MgGa2Te4 (Aem2)

This crystal was built from MgGa2Te4 (I-42m) by rearranging the Mg and Ga atoms into a pattern of space group Aem2.

VASP relaxed the cell in r2SCAN, with PBE PAW potentials (Mg, Ga_d, Te), a 450 eV cutoff, Gaussian smearing of 0.02 eV. That geometry also served for the hybrid HSE06 (VASP). A copy was also relaxed with PBEsol (VASP) and the machine-learned potential PET-OMat-S.

Computing times, on virtual CPUs of a shared AMD EPYC server
Method | k-points | One run
r2SCAN (VASP) | 4×4×3 | 5.3 min on 4 CPUs
PBEsol (VASP) | 4×4×3 | 6.7 min on 1 CPU
revTPSS (VASP) | 4×4×3 | 3.7 min on 12 CPUs
HSE06 (VASP) | 2×2×2 | 2.6 min on 16 CPUs
HSE12 (VASP) | 2×2×2 | 3.1 min on 16 CPUs
PET-OMat-S | n/a | under 1 s on 1 CPU
One run is the wall time to compute the 14-atom cell from scratch, at fixed geometry with those k-points, plus any analysis of its bands, orbitals and charges, which differs between methods.

Spin-orbit coupling is left out of the properties listed below, though the crystal holds Te. Optical values are for the mean permittivity over polarisations, from direct transitions, broadened by 0.1 eV or more, and lack excitons, local fields and phonons. They have a k-mesh of their own (6×6×4), which can leave them a few per cent off. For HSE06 they come from the transitions of r2SCAN, all moved by the difference between the direct gaps, which can jump by a few tenths of an eV where that gap changes its k-point or its bands. The onset of absorption is not the band gap. In tests on known crystals, it was typically 23% too low in PBEsol and 8% too low in r2SCAN, but 9% too high with the hybrid HSE06. In tests on transparent crystals, the index at 589 nm was typically 11% too high in PBEsol and 6% too high in r2SCAN, and 3 or 4% off with the hybrid HSE06. In tests on known crystals, the index and extinction at 193 nm were typically 0.1 off, and at times 0.6. A method whose gap is too narrow can find absorption in a crystal that is really transparent at that wavelength.

The crystal is orthorhombic, Aem2 (No. 39), with a = 8.785 Å, b = 8.663 Å, c = 11.972 Å. Its sites are Ga 4c (0.740, 1/4, 0.2507), 4b (1/2, 0, 0.0061); Mg 4a (0, 0, 0.4956); Te 8d (0.260, 0.010, 0.1356), 4c (0.000, 1/4, 0.8538), 4c (0.483, 1/4, 0.3725). Mg has 4 Te at 2.75 to 2.84 Å; Ga has 4 Te at 2.60 to 2.70 Å.

Property | r2SCAN | HSE06 | PBEsol | PET-OMat-S
Band gap (eV) | 1.33 | 1.74 | 0.94 | n/a
Formation energy (eV/atom) | −0.586 | n/a | −0.424 | −0.481
Volume per atom (Å³) | 32.54 | n/a | 31.33 | 33.38
Onset of strong absorption (10 per μm), in eV | 2.25 | 2.53 | 1.80 | n/a
Reflectance at 589 nm (%) | 31.1 | 28.0 | 39.2 | n/a
Refractive index at 589 nm | 3.48 | 3.24 | 4.07 | n/a
Extinction coefficient at 193 nm | 2.24 | 2.27 | 2.28 | n/a

In r2SCAN the gap is indirect; the valence edge is mainly Te p; the conduction edge is mainly Ga s and Te p.

At 0 K, PET-OMat-S finds no imaginary vibration at the zone centre. In r2SCAN another ordering, of space group C2, lies 11 meV/atom lower.